Computed properties of LaYTa2S8 (Cm)

LaYTa2S8 was modelled from LaScTa2O8 (Cm; itself made from LaTaO4 by substitution) by replacing O by S, then replacing Sc by Y.

We optimised the atoms and lattice with plane-wave PBE in our DFT code, keeping the symmetry. We then ran the hybrid HSE06+D3(BJ) (our DFT code) on the result.

Computing times, on virtual CPUs of a shared Intel Xeon (Granite Rapids) server
Method | k-points | One run
PBE (our DFT code) | 5×5×4 | 3.6 min on 1 CPU
r2SCAN+rVV10 (our DFT code) | 5×5×4 | 85 s on 2 CPUs
HSE06+D3(BJ) (our DFT code) | 3×3×2 | 8.1 min on 1 CPU
One run is the wall time to compute the 12-atom cell from scratch, at fixed geometry with those k-points, plus any analysis of its bands, orbitals and charges, which differs between methods.

A machine-learned potential finds that this structure, once disturbed, distorts and gains at least 36 meV per atom. The HSE06+D3(BJ) k-mesh misses a band edge, which was reached by a step of 0.23 eV along the PBE bands. The formation energy's elemental references include the S8 molecule.

{"space_group": "Cm (No. 8)", "abc_angstrom": [18.164, 4.767, 6.627], "angles": [90, 90.65, 90], "sites": [["S", "2a", 0.1004, 0, 0.7628], ["S", "2a", 0.9037, 0, 0.2845], ["S", "2a", 0.5348, 0, 0.0865], ["S", "2a", 0.4802, 0, 0.5663], ["S", "2a", 0.2934, 0, 0.4171], ["S", "2a", 0.7117, 0, 0.9492], ["S", "2a", 0.3547, 0, 0.898], ["S", "2a", 0.665, 0, 0.4397], ["Y", "2a", 0.8006, 0, 0.6215], ["La", "2a", 0.1573, 0, 0.1653], ["Ta", "2a", 0.4096, 0, 0.2076], ["Ta", "2a", 0.5886, 0, 0.7347]]}

Property | PBE | HSE06+D3(BJ)
Band gap (eV) | 0.33 | 0.98
Formation energy (eV/atom) | −1.305 | n/a
Volume per atom (Å³) | 23.91 | n/a
Harmonic-mean electron mass (m_e) | 0.436 | n/a

In PBE the gap is indirect; the valence edge is mainly S p; the conduction edge is mainly Ta d. PBE in the program GPAW has no result, as it didn't converge within the allowed steps.

At 0 K, the machine-learned potential PET-OMat-S finds it unstable, with imaginary vibration at the zone centre (down to 64i cm⁻¹).